Co2Pd2Mn (R3m)

Co2Pd2Mn was derived from Co2Pd2Ni (R3m; itself made from Co by substitution) by replacing Ni by Mn.

How was it computed?
The geometry is from PBEsol (VASP, 500 eV cutoff) under symmetry constraints. Single-point runs followed with revTPSS (VASP). Values from the machine-learned potential PET-OMat-S follow a separate relaxation.

Computing times, on virtual CPUs of a shared Intel Xeon server
Method | k-points | One run
PBEsol (VASP) | 15×15×15 | 3.4 min on 8 CPUs
revTPSS (VASP) | 15×15×15 | 25 min on 8 CPUs
PET-OMat-S | n/a | under 1 s on 1 CPU
One run is the wall time to compute the 5-atom cell from scratch, at fixed geometry with those k-points, plus any analysis of its bands, orbitals and charges, which differs between methods.

The formation energy's elemental references include antiferromagnetic fcc Mn. The density of states is a broadened average over interpolated bands, and can be 20% or more from the value at the Fermi level itself. The spins were started parallel, and another order may lie lower.

Where are the atoms?
{"space_group": "R3m (No. 160, hexagonal axes)", "abc_angstrom": [2.669, 2.669, 31.158], "angles": [90, 90, 120], "sites": [["Co", "3a", 0, 0, 0.7943], ["Co", "3a", 0, 0, 0.4016], ["Mn", "3a", 0, 0, 0.0054], ["Pd", "3a", 0, 0, 0.6038], ["Pd", "3a", 0, 0, 0.1949]]}

What is known of its stability?
At 0 K, PET-OMat-S finds it unstable, with imaginary vibration in a supercell of 80 atoms (down to 46i cm⁻¹). In PBEsol it is unstable against its elements.

What does the calculation predict?
Property | Method and value
Formation energy (eV/atom) | PBEsol gives 0.109, PET-OMat-S gives 0.050
Spin moment per atom (μB) | PBEsol gives 1.51, revTPSS gives 1.55
Volume per atom (Å³) | PBEsol gives 12.81, PET-OMat-S gives 13.36
Bulk modulus (GPa) | PET-OMat-S gives 145
Density of states at E_F (states/eV per atom) | PBEsol gives 1.09, revTPSS gives 0.85

It has no band gap in PBEsol, and the states at the Fermi level are mainly Co d, Pd d and Mn d.